Magnetic moments of SrMn2Ta2O9 (Cmc21)

The starting structure is that of SrBi2Ta2O9 (Cmc21), with Bi replaced by Mn.

Method
VASP relaxed the atoms and the lattice in PBE+U, with PBE PAW potentials (O, Mn_pv, Sr_sv, Ta_pv), a 520 eV cutoff, Gaussian smearing of 0.05 eV, U = 3.9 eV on Mn d and 4×4×4 k-points along the computed cell's own vectors. r2SCAN was run once at that geometry, with no U, from the same starting spins. The spins are collinear and spin–orbit coupling is left out, so no moment has an orbital part. An atom's moment is the part within a sphere round it, so the atoms' moments needn't add up to the cell's. In a test, such moments on V to Ni lay typically 0.2 to 0.4 μB from measured ordered moments. In a test, a search of spin orders like the one below ended with antiparallel spins for three in four known antiferromagnets, and with parallel ones for seven in eight ferromagnets.

Computing times, on virtual CPUs of a shared server
Method | k-points | Work | Runs | Total CPU time
PBE+U (VASP) | 4×4×4 | 1 cell of 28 atoms, relaxed | 7 | 6.3 h
r2SCAN (VASP) | 4×4×4 | 1 cell of 28 atoms, fixed geometry | 1 | 2.2 h
A total includes any relaxation, mostly from another method's geometry, and further runs for band edges, spin states, other properties or references, whose cells and meshes can differ.

The atoms moved far, or the cell changed much in shape, as it relaxed. So its bonds may not be those of the starting structure. The PBE+U formation energy is against the pure elements, each relaxed by the same method but with no U on Mn. It includes the fitted corrections of Wang et al. (2021) that the Materials Project uses: −0.687 eV for each O and −1.668 eV for each Mn. In a test on known compounds, such values lay typically 0.05 eV per atom from measured enthalpies, and over 0.18 in one case of ten. It doesn't show whether the crystal is stable against other compounds.

Structure
The crystal is orthorhombic, Cmc21 (No. 36), with a = 24.155 Å, b = 5.597 Å, c = 5.512 Å. These and the sites are of the conventional cell, and the computed one has 28 atoms.

Element | Site | Position | Spin moment in PBE+U (μB) | Spin moment in r2SCAN (μB)
O | 8b | 0.0915, 0.4941, 0.3063 | 0.00 | 0.00
O | 8b | 0.0663, 0.0036, 0.8007 | 0.00 | 0.00
O | 8b | 0.2567, 0.3311, 0.1797 | −0.07 | 0.01
O | 4a | 0, 0.3049, 0.0536 | 0.00 | 0.00
O | 8b | 0.1609, 0.1139, 0.0584 | −0.04 | −0.01
Mn | 8b | 0.2116, 0.1167, 0.3554 | 3.95 | 3.80
Sr | 4a | 0, 0.7466, 0.0471 | 0.00 | 0.00
Ta | 8b | 0.0871, 0.2439, 0.0476 | 0.02 | 0.02

Results
Net spin moment of the 28-atom cell: PBE+U gives 16.00 μB, r2SCAN gives 16.01 μB
Formation energy: PBE+U gives −2.860 eV/atom
Volume: PBE+U gives 13.31 Å³ per atom

In PBE+U the state given has parallel spins, and a gap at the computed k-points. Its spins started with sizes of 5 μB on Mn. The crystal was first relaxed from a start with parallel spins, and two other patterns of signs were then tried at that geometry. The first state is the one given. The nearest other had antiparallel spins that cancel, and lay 39 meV per atom of Mn above it. An order that wasn't tried may lie lower. The relaxation kept the symmetry of the atoms and their starting spins. Any distortions of under 0.02 Å were then averaged out.